Relaxed structures: W3Mo2

In W3Mo2, every Mo atom was replaced by Nb, Ta or Re. Each began in the structure of W3Mo2, and the atoms and the lattice relaxed within its symmetry.

W3Mo2 (R-3m), relaxed in PBEsol (our DFT code):
{"group": "R-3m", "cell": {"a": 4.448, "c": 13.62}, "sites": [["Mo", "6c", 0, 0, 0.4], ["W", "3a", 0, 0, 0], ["W", "6c", 0, 0, 0.2003]]}

W3Mo2 (R-3m), relaxed in optB86b-vdW (VASP):
{"group": "R-3m", "cell": {"a": 4.464, "c": 13.665}, "sites": [["Mo", "6c", 0, 0, 0.4], ["W", "3a", 0, 0, 0], ["W", "6c", 0, 0, 0.2001]]}

W3Nb2 (R-3m), relaxed in optB86b-vdW (VASP):
{"group": "R-3m", "cell": {"a": 4.542, "c": 13.933}, "sites": [["Nb", "6c", 0, 0, 0.3985], ["W", "3a", 0, 0, 0], ["W", "6c", 0, 0, 0.1966]]}

W3Nb2 (R-3m), relaxed in r2SCAN (our DFT code):
{"group": "R-3m", "cell": {"a": 4.539, "c": 13.993}, "sites": [["Nb", "6c", 0, 0, 0.3983], ["W", "3a", 0, 0, 0], ["W", "6c", 0, 0, 0.1965]]}

W3Ta2 (R-3m), relaxed in optB86b-vdW (VASP):
{"group": "R-3m", "cell": {"a": 4.527, "c": 13.994}, "sites": [["Ta", "6c", 0, 0, 0.3975], ["W", "3a", 0, 0, 0], ["W", "6c", 0, 0, 0.196]]}

W3Re2 (R-3m), relaxed in optB86b-vdW (VASP):
{"group": "R-3m", "cell": {"a": 4.436, "c": 13.6}, "sites": [["Re", "6c", 0, 0, 0.3971], ["W", "3a", 0, 0, 0], ["W", "6c", 0, 0, 0.1964]]}

W3Re2 (R-3m), relaxed in r2SCAN (our DFT code):
{"group": "R-3m", "cell": {"a": 4.437, "c": 13.607}, "sites": [["Re", "6c", 0, 0, 0.3974], ["W", "3a", 0, 0, 0], ["W", "6c", 0, 0, 0.1971]]}

W3Nb2 (R-3m), held on the lattice of W3Mo2, relaxed in PBEsol (our DFT code):
{"group": "R-3m", "cell": {"a": 4.448, "c": 13.62}, "sites": [["Nb", "6c", 0, 0, 0.3991], ["W", "3a", 0, 0, 0], ["W", "6c", 0, 0, 0.1977]]}

W3Nb2 (R-3m), held on the lattice of W3Mo2, relaxed in optB86b-vdW (VASP):
{"group": "R-3m", "cell": {"a": 4.464, "c": 13.665}, "sites": [["Nb", "6c", 0, 0, 0.3989], ["W", "3a", 0, 0, 0], ["W", "6c", 0, 0, 0.1972]]}

W3Nb2 (R-3m), held on the lattice of W3Mo2, relaxed in r2SCAN (our DFT code):
{"group": "R-3m", "cell": {"a": 4.472, "c": 13.686}, "sites": [["Nb", "6c", 0, 0, 0.3988], ["W", "3a", 0, 0, 0], ["W", "6c", 0, 0, 0.1972]]}
